Relaxed structures: Zn3Sb2

In Zn3Sb2, every Zn atom was replaced by Cu, Cd, Sn or Hg. Each began in the structure of Zn3Sb2, and the atoms and the lattice relaxed within its symmetry.

Zn3Sb2 (Pn-3m), unstable to distortion according to a learned potential, relaxed in PBEsol (VASP):
{"group": "Pn-3m", "origin": 2, "cell": {"a": 6.25}, "sites": [["Sb", "4b", 0, 0, 0], ["Zn", "6d", 0.25, 0.25, 0.75]]}

Cd3Sb2 (Pn-3m), unstable to distortion according to a learned potential, relaxed in PBEsol (VASP):
{"group": "Pn-3m", "origin": 2, "cell": {"a": 6.711}, "sites": [["Cd", "6d", 0.25, 0.25, 0.75], ["Sb", "4b", 0, 0, 0]]}

Sn3Sb2 (Pn-3m), relaxed in PBEsol (VASP):
{"group": "Pn-3m", "origin": 2, "cell": {"a": 7.056}, "sites": [["Sb", "4b", 0, 0, 0], ["Sn", "6d", 0.25, 0.25, 0.75]]}

Hg3Sb2 (Pn-3m), unstable to distortion according to a learned potential, relaxed in PBEsol (VASP):
{"group": "Pn-3m", "origin": 2, "cell": {"a": 6.756}, "sites": [["Hg", "6d", 0.25, 0.25, 0.75], ["Sb", "4b", 0, 0, 0]]}

Sn3Sb2 (Pn-3m), held on the lattice of Zn3Sb2, relaxed in PBEsol (VASP):
{"group": "Pn-3m", "origin": 2, "cell": {"a": 6.25}, "sites": [["Sb", "4b", 0, 0, 0], ["Sn", "6d", 0.25, 0.25, 0.75]]}
